Relaxed structures: Sr2PbO4

One point defect at a time was put into Sr2PbO4: O vacancy (next to 1 Pb); Sr vacancy; Pb-on-Sr antisite. The perfect cell has 28 atoms. Its lattice was held, and the atoms relaxed.

Sr2PbO4 (Pbam), relaxed in PBEsol (Quantum ESPRESSO):
{"group": "Pbam", "cell": {"a": 6.138, "b": 10.071, "c": 3.5}, "sites": [["O", "4g", 0.1335, 0.8054, 0], ["O", "4h", 0.2261, 0.0512, 0.5], ["Pb", "2a", 0, 0, 0], ["Sr", "4h", 0.0749, 0.3189, 0.5]]}

A neutral O vacancy (next to 1 Pb) in Sr2PbO4 (Pbam), 28-atom cell, relaxed in PBEsol (Quantum ESPRESSO):
27
Lattice="0 0 7.0005 6.1384 0 3.5003 0 10.0708 0" pbc="T T T"
Sr 0.461 3.157 1.743
O 1.655 5.632 1.71
Sr 2.629 8.312 1.796
O 1.472 0.503 1.893
Pb 0.005 0.007 3.5
O 5.377 1.832 3.5
O 2.253 3.147 3.5
Pb 3.048 5.092 3.5
O 3.928 7.064 3.5
O 0.816 8.047 3.5
O 1.472 0.503 5.107
Sr 3.562 1.792 5.232
O 4.454 4.58 5.241
Sr 2.629 8.312 5.204
Sr 0.461 3.157 5.258
O 1.655 5.632 5.29
Sr 5.611 6.851 5.321
O 4.699 9.517 5.378
O 5.312 2.002 7.001
O 2.255 3.066 7.001
Pb 3.042 5.02 7.001
O 3.812 7.007 7.001
Pb 0.043 9.908 7.001
O 4.699 9.517 8.623
Sr 5.611 6.851 8.68
Sr 3.562 1.792 8.769
O 4.454 4.58 8.76

A neutral Sr vacancy in Sr2PbO4 (Pbam), 28-atom cell, spin-polarized, relaxed in PBEsol (Quantum ESPRESSO):
27
Lattice="0 0 7.0005 6.1384 0 3.5003 0 10.0708 0" pbc="T T T"
O 1.26 0.717 1.75
Sr 0.45 3.192 1.75
O 1.679 5.39 1.75
Pb 0.046 0.05 3.485
O 5.274 1.974 3.477
O 2.229 3.042 3.512
Pb 3.045 4.999 3.497
O 0.78 8.17 3.631
O 4.027 6.84 3.715
O 1.38 0.597 5.25
Sr 3.517 1.806 5.25
Sr 0.413 3.262 5.25
O 4.408 4.407 5.25
O 1.653 5.546 5.25
Sr 5.998 6.984 5.25
Sr 2.649 8.208 5.25
O 4.798 9.574 5.25
O 4.027 6.84 6.785
O 0.78 8.17 6.87
Pb 0.046 0.05 7.016
O 5.274 1.974 7.024
O 2.229 3.042 6.988
Pb 3.045 4.999 7.004
Sr 3.488 1.701 8.751
O 4.412 4.531 8.751
Sr 5.432 7.024 8.751
O 4.851 9.585 8.751

A neutral Pb-on-Sr antisite in Sr2PbO4 (Pbam), 28-atom cell, relaxed in PBEsol (Quantum ESPRESSO):
28
Lattice="0 0 7.0005 6.1384 0 3.5003 0 10.0708 0" pbc="T T T"
Pb 0.002 0.015 0.004
O 1.327 0.59 1.75
Sr 0.452 3.211 1.75
O 1.694 5.556 1.75
Pb 2.636 8.22 1.75
Pb 0.002 0.015 3.496
O 5.3 1.97 3.494
O 2.243 3.068 3.498
Pb 3.073 5.017 3.504
O 3.899 6.976 3.504
O 0.812 8.112 3.505
O 1.395 0.521 5.25
Sr 3.527 1.821 5.25
Sr 0.45 3.206 5.25
O 4.459 4.524 5.25
O 1.685 5.544 5.25
Sr 5.701 6.875 5.25
Sr 2.614 8.261 5.25
O 4.757 9.549 5.25
O 5.3 1.97 7.007
O 2.243 3.068 7.003
Pb 3.073 5.017 6.997
O 3.899 6.976 6.997
O 0.812 8.112 6.996
Sr 3.514 1.793 8.751
O 4.455 4.524 8.751
Sr 5.681 6.849 8.751
O 4.794 9.556 8.751
